Crystal record: ZrPtSnSe6 (P3m1)

This crystal was derived from ZrTiSnSe6 (P3m1; itself made from SnSe2 by substitution) by replacing Ti by Pt.

Structure relaxed by rev-vdW-DF2 in the program VASP. Also run on that structure: the hybrid HSE06 (VASP) and MGGAC (VASP). Relaxed separately: r2SCAN+rVV10 (VASP).

Computing times, on virtual CPUs of a shared Intel Xeon server
Method | k-points | One run
rev-vdW-DF2 (VASP) | 9×9×2 | 2.4 min on 6 CPUs
r2SCAN+rVV10 (VASP) | 9×9×2 | 2.9 min on 6 CPUs
MGGAC (VASP) | 9×9×2 | 6.3 min on 1 CPU
HSE12 (VASP) | 5×5×1 | 10 min on 4 CPUs
HSE06 (VASP) | 8×8×2 | 14 min on 12 CPUs
One run is the wall time to compute the 9-atom cell from scratch, at fixed geometry with those k-points, plus any analysis of its bands, orbitals and charges, which differs between methods. HSE06 (VASP) takes its exact exchange from every second k-point along each axis.

Spin-orbit coupling is left out of the properties listed below, though the crystal holds Pt. MGGAC is a meta-GGA whose exchange comes from a model hole and depends on the kinetic energy density alone.

data_ZrPtSnSe6
_symmetry_space_group_name_H-M 'P3m1'
_symmetry_Int_Tables_number 156
_cell_length_a 3.795
_cell_length_b 3.795
_cell_length_c 17.333
_cell_angle_alpha 90
_cell_angle_beta 90
_cell_angle_gamma 120
loop_
_atom_site_label
_atom_site_fract_x
_atom_site_fract_y
_atom_site_fract_z
Pt1 0 0 0.6656
Se1 0.6667 0.3333 0.2506
Se2 0.3333 0.6667 0.0815
Se3 0.6667 0.3333 0.5916
Se4 0.3333 0.6667 0.4383
Se5 0.6667 0.3333 0.8985
Se6 0.3333 0.6667 0.7396
Zr1 0 0 0.9903
Sn1 0 0 0.3441

Zr has 6 Se at 2.70 to 2.71 Å; Sn has 6 Se at 2.72 to 2.73 Å; Pt has 6 Se at 2.54 Å.

Method | Band gap (eV) | Formation energy (eV/atom) | Volume per atom (Å³)
rev-vdW-DF2 | 0.00 | −0.689 | 24.02
HSE06 | 0.30 | n/a | n/a
r2SCAN+rVV10 | 0.23 | −0.816 | 24.48
MGGAC | 0.29 | n/a | n/a

It has no band gap in rev-vdW-DF2.